Relaxed structures: CuGaTe2

In CuGaTe2, one Cu atom in 7 was replaced by Mg, Pd or Pb. All runs used one cell of 28 atoms, in which the atoms and the lattice relaxed.

Mg substituting for Cu in CuGaTe2 (R3m), 1 in 7, relaxed in PBEsol:
{"group": "R3", "cell": {"a": 11.392, "c": 20.693}, "sites": [["Cu", "9b", 0.0416, 0.2333, 0.9462], ["Cu", "9b", 0.1458, 0.7119, 0.2787], ["Ga", "3a", 0, 0, 0.7934], ["Ga", "9b", 0.0497, 0.2442, 0.4613], ["Ga", "9b", 0.1413, 0.7147, 0.7899], ["Mg", "3a", 0, 0, 0.2755], ["Te", "3a", 0, 0, 0.4132], ["Te", "3a", 0, 0, 0.9181], ["Te", "9b", 0.0459, 0.2376, 0.5855], ["Te", "9b", 0.0476, 0.2384, 0.0705], ["Te", "9b", 0.1291, 0.7186, 0.9146], ["Te", "9b", 0.1448, 0.7146, 0.4032]]}

Pd substituting for Cu in CuGaTe2 (R3m), 1 in 7, relaxed in PBEsol:
{"group": "R3", "cell": {"a": 11.238, "c": 20.777}, "sites": [["Cu", "9b", 0.0478, 0.2367, 0.946], ["Cu", "9b", 0.1429, 0.7115, 0.2779], ["Ga", "3a", 0, 0, 0.7922], ["Ga", "9b", 0.0466, 0.2365, 0.4606], ["Ga", "9b", 0.1414, 0.7156, 0.7933], ["Pd", "3a", 0, 0, 0.28], ["Te", "3a", 0, 0, 0.4042], ["Te", "3a", 0, 0, 0.9166], ["Te", "9b", 0.0457, 0.2392, 0.5845], ["Te", "9b", 0.0486, 0.2379, 0.0708], ["Te", "9b", 0.1384, 0.7149, 0.9167], ["Te", "9b", 0.1453, 0.7172, 0.4025]]}

Pb substituting for Cu in CuGaTe2 (R3m), 1 in 7, relaxed in PBEsol:
{"group": "R3", "cell": {"a": 11.448, "c": 21.02}, "sites": [["Cu", "9b", 0.0423, 0.8135, 0.389], ["Cu", "9b", 0.144, 0.4354, 0.7196], ["Ga", "3a", 0, 0, 0.208], ["Ga", "9b", 0.0495, 0.8073, 0.8807], ["Ga", "9b", 0.1342, 0.4159, 0.2022], ["Pb", "3a", 0, 0, 0.7146], ["Te", "3a", 0, 0, 0.0836], ["Te", "3a", 0, 0, 0.5657], ["Te", "9b", 0.0501, 0.8138, 0.2659], ["Te", "9b", 0.0547, 0.7819, 0.759], ["Te", "9b", 0.1372, 0.4266, 0.0794], ["Te", "9b", 0.1433, 0.427, 0.5968]]}
